Relaxed structures: Zr3Ag5

The outermost plane of Ag on both faces of a (110) film of Zr3Ag5 was replaced by Mg, Zn or Au. The film has 24 atoms in its cell. They relaxed, at the in-plane lattice that an earlier step gave it.

A (110) film of Zr3Ag5, about 7 Å thick, relaxed in PBEsol:
24
Lattice="13.5428 0 0 0 4.7045 0 0 0 17.7048" pbc="T T F"
Ag 5.257 0 6.498
Ag 8.286 0 6.498
Ag 3.728 2.352 6.497
Ag 6.771 2.352 6.501
Ag 9.815 2.352 6.497
Zr 2.015 0 6.568
Zr 11.528 0 6.568
Zr 0 2.352 6.792
Zr 0 0 8.852
Ag 3.744 0 8.852
Ag 6.771 0 8.852
Ag 9.799 0 8.852
Zr 2.116 2.352 8.852
Ag 5.266 2.352 8.852
Ag 8.276 2.352 8.852
Zr 11.427 2.352 8.852
Zr 0 2.352 10.912
Zr 2.015 0 11.137
Zr 11.528 0 11.137
Ag 5.257 0 11.207
Ag 8.286 0 11.207
Ag 3.728 2.352 11.208
Ag 6.771 2.352 11.204
Ag 9.815 2.352 11.208

A (110) film of Zr3Ag5, about 7 Å thick, relaxed in r2SCAN:
24
Lattice="13.5428 0 0 0 4.7045 0 0 0 17.7048" pbc="T T F"
Ag 5.254 0 6.448
Ag 8.289 0 6.448
Ag 3.722 2.352 6.45
Ag 6.771 2.352 6.437
Ag 9.82 2.352 6.45
Zr 1.995 0 6.507
Zr 11.547 0 6.507
Zr 0 2.352 6.744
Zr 0 0 8.852
Ag 3.741 0 8.852
Ag 6.771 0 8.852
Ag 9.802 0 8.852
Zr 2.109 2.352 8.852
Ag 5.273 2.352 8.852
Ag 8.27 2.352 8.852
Zr 11.434 2.352 8.852
Zr 0 2.352 10.961
Zr 1.995 0 11.198
Zr 11.547 0 11.198
Ag 5.254 0 11.257
Ag 8.289 0 11.257
Ag 3.722 2.352 11.255
Ag 6.771 2.352 11.268
Ag 9.82 2.352 11.255

A (110) film of Zr3Ag5, about 7 Å thick, with Zn for the outermost Ag, relaxed in PBEsol:
24
Lattice="13.5428 0 0 0 4.7045 0 0 0 17.7063" pbc="T T F"
Zn 5.276 0 6.465
Zn 8.266 0 6.465
Zn 3.969 2.352 6.521
Zn 6.771 2.352 6.469
Zn 9.574 2.352 6.521
Zr 2.161 0 6.644
Zr 11.382 0 6.644
Zr 0 2.352 6.816
Zr 0 0 8.853
Ag 3.912 0 8.853
Ag 6.771 0 8.853
Ag 9.631 0 8.853
Zr 2.194 2.352 8.853
Ag 5.359 2.352 8.853
Ag 8.184 2.352 8.853
Zr 11.349 2.352 8.853
Zr 0 2.352 10.891
Zr 2.161 0 11.062
Zr 11.382 0 11.062
Zn 5.276 0 11.241
Zn 8.266 0 11.241
Zn 3.969 2.352 11.186
Zn 6.771 2.352 11.238
Zn 9.574 2.352 11.186

A (110) film of Zr3Ag5, about 7 Å thick, with Zn for the outermost Ag, relaxed in r2SCAN:
24
Lattice="13.5428 0 0 0 4.7045 0 0 0 17.7063" pbc="T T F"
Zn 5.31 0 6.411
Zn 8.233 0 6.411
Zn 6.771 2.352 6.396
Zn 4.001 2.352 6.481
Zn 9.542 2.352 6.481
Zr 2.195 0 6.587
Zr 11.348 0 6.587
Zr 0 2.352 6.763
Zr 0 0 8.853
Ag 3.903 0 8.853
Ag 6.771 0 8.853
Ag 9.639 0 8.853
Zr 2.184 2.352 8.853
Ag 5.358 2.352 8.853
Ag 8.185 2.352 8.853
Zr 11.358 2.352 8.853
Zr 0 2.352 10.943
Zr 2.195 0 11.12
Zr 11.348 0 11.12
Zn 4.001 2.352 11.225
Zn 9.542 2.352 11.225
Zn 5.31 0 11.295
Zn 8.233 0 11.295
Zn 6.771 2.352 11.31
